Relaxed structures: SiC

In strained SiC, one C atom in 16 (site 1 of 2) was replaced by B, N or P. All runs used one cell of 32 atoms, in which the atoms and the lattice normal to the strained plane relaxed.

SiC (Cmc21), under +2% of biaxial strain in the (11-20) plane, relaxed in PBEsol (VASP):
{"group": "Cmc2_1", "cell": {"a": 3.061, "b": 5.441, "c": 10.283}, "sites": [["C", "4a", 0, 0.0001, 0.0007], ["C", "4a", 0, 0.3296, 0.7501], ["Si", "4a", 0, 0.0016, 0.1876], ["Si", "4a", 0, 0.3314, 0.9376]]}

B substituting for C (site 1 of 2) in SiC (Cmc21), under +2% of biaxial strain in the (11-20) plane, 1 in 16, relaxed in PBEsol (VASP):
32
Lattice="0 0 6.1359 0 -5.4408 -3.0679 10.283 0 -3.0679" pbc="T T T"
C 7.685 -4.514 -4.602
C 5.163 -5.433 -3.054
Si 8.343 -5.429 -3.077
C 10.242 -5.434 -3.083
C 7.71 -1.796 -3.068
Si 3.261 -5.419 -3.044
Si 5.83 -4.522 -1.534
C 7.734 -4.514 -1.534
Si 3.258 -2.766 -1.534
C 5.166 -2.739 -1.534
Si 8.362 -2.71 -1.534
Si 3.261 -5.419 -0.024
C 5.163 -5.433 -0.014
Si 8.343 -5.429 0.009
C 10.242 -5.434 0.015
Si 0.631 -3.642 -0.006
C 2.566 -3.646 0.001
Si 5.79 -1.805 0
C 7.71 -1.796 0
Si 5.782 -4.519 1.534
C 0 -2.719 1.534
Si 3.212 -2.725 1.534
C 5.128 -2.717 1.534
Si 8.338 -2.722 1.534
C 10.236 -2.74 1.534
Si 0.632 -0.911 1.534
C 2.562 -0.925 1.534
Si 0.631 -3.642 3.074
C 2.566 -3.646 3.067
Si 5.79 -1.805 3.068
Si 0.574 -0.922 4.602
B 2.534 -0.941 4.602

N substituting for C (site 1 of 2) in SiC (Cmc21), under +2% of biaxial strain in the (11-20) plane, 1 in 16, relaxed in PBEsol (VASP):
32
Lattice="0 0 6.0997 0 -5.4408 -3.0499 10.283 0 -3.0499" pbc="T T T"
C 7.725 -4.511 -4.575
Si 3.229 -5.426 -3.022
Si 8.353 -5.434 -3.044
C 7.711 -1.791 -3.05
Si 5.754 -4.525 -1.525
C 7.696 -4.513 -1.525
Si 3.229 -2.774 -1.525
C 5.124 -2.715 -1.525
Si 8.345 -2.715 -1.525
C 10.268 -2.72 -1.525
Si 3.229 -5.426 -0.027
Si 8.353 -5.434 -0.006
Si 0.636 -3.636 0.005
C 2.561 -3.643 0.011
Si 5.785 -1.803 -0.001
C 7.711 -1.791 0
C 0.011 0 -0.003
C 5.125 -0.011 -0.011
Si 5.791 -4.525 1.525
Si 3.227 -2.727 1.525
C 5.139 -2.725 1.525
Si 8.358 -2.705 1.525
Si 0.635 -0.926 1.525
C 2.563 -0.937 1.525
Si 0.636 -3.636 3.045
C 2.561 -3.643 3.039
Si 5.785 -1.803 3.051
C 0.011 0 3.053
C 5.125 -0.011 3.061
C 0.014 -2.711 4.575
Si 0.623 -0.917 4.575
N 2.566 -0.922 4.575

P substituting for C (site 1 of 2) in SiC (Cmc21), under +2% of biaxial strain in the (11-20) plane, 1 in 16, relaxed in PBEsol (VASP):
32
Lattice="0 0 6.2123 0 -5.4408 -3.1061 10.283 0 -3.1061" pbc="T T T"
C 10.228 -5.428 -6.187
C 7.68 -4.52 -4.659
C 5.197 -5.437 -3.094
Si 8.321 -5.431 -3.119
C 10.228 -5.428 -3.132
C 7.711 -1.807 -3.107
Si 3.326 -5.323 -2.899
Si 5.837 -4.53 -1.553
C 7.741 -4.523 -1.553
Si 3.327 -2.97 -1.553
C 5.198 -2.738 -1.553
Si 8.35 -2.714 -1.553
C 10.271 -2.716 -1.553
Si 3.326 -5.323 -0.207
C 5.197 -5.437 -0.012
Si 8.321 -5.431 0.013
Si 0.622 -3.631 0.001
C 2.55 -3.625 0.021
Si 5.792 -1.809 -0.003
C 7.711 -1.807 0.001
Si 5.776 -4.531 1.553
Si 3.208 -2.721 1.553
C 5.128 -2.719 1.553
Si 8.32 -2.729 1.553
C 10.228 -2.747 1.553
Si 0.627 -0.911 1.553
C 2.552 -0.936 1.553
Si 0.622 -3.631 3.105
C 2.55 -3.625 3.085
Si 5.792 -1.809 3.109
Si 0.399 -0.911 4.659
P 2.594 -0.92 4.659
